TaNb2WS8 (Imm2)

The starting structure is that of WS2 (P6_3/mmc), with 1/2 of the W replaced by Nb and 1/4 of the W replaced by Ta in one ordered arrangement.

Method
VASP relaxed the cell in r2SCAN+D3(BJ), with PBE PAW potentials (S, Nb_sv, Ta_pv, W_sv), a 520 eV cutoff, Gaussian smearing of 0.1 eV.

Computing times, on virtual CPUs of a shared Intel Xeon server
Method | k-points | One run
r2SCAN+D3(BJ) (VASP) | 10×10×10 | not given
PBEsol+DMFT (w2dynamics) | 10×10×10 | 12 min on 16 CPUs
One run is the wall time to compute the 12-atom cell from scratch, at fixed geometry with those k-points, plus any analysis of its bands, orbitals and charges, which differs between methods. DMFT's k-points and times are for primitive cells, which can have fewer atoms, and one run covers its bands and all the iterations of its loop.

The formation energy's elemental references include the S8 molecule. The density of states is a broadened average over interpolated bands, and can be 20% or more from the value at the Fermi level itself.

Structure
data_TaNb2WS8
_symmetry_space_group_name_H-M 'Imm2'
_symmetry_Int_Tables_number 44
_cell_length_a 3.29
_cell_length_b 24.463
_cell_length_c 5.701
_cell_angle_alpha 90
_cell_angle_beta 90
_cell_angle_gamma 90
loop_
_atom_site_label
_atom_site_fract_x
_atom_site_fract_y
_atom_site_fract_z
S1 0 0.4379 0.671
S2 0 0.3139 0.3338
S3 0 0.186 0.3336
S4 0 0.0633 0.6623
Nb1 0 0.25 0.6671
Ta1 0 0.5 0.3283
W1 0 0 0.3362

Properties
Property | r2SCAN+D3(BJ)
Formation energy (eV/atom) | −1.184
Volume per atom (Å³) | 19.12
Density of states within 0.4 eV of E_F (states/eV per atom) | 0.53

It has no band gap in r2SCAN+D3(BJ), and the states at the Fermi level are mainly Nb d and S p. Dynamical mean-field theory (PBEsol+DMFT in w2dynamics; U = 3.1 eV and J = 0.48 eV on Nb d; a static U of 3 eV on S p) describes the paramagnet at 600 K. Such results depend on U and J, and some true Mott insulators stay metals. The paramagnet is a Fermi liquid. It has a mass enhancement of 1.1 and no large unscreened d moment.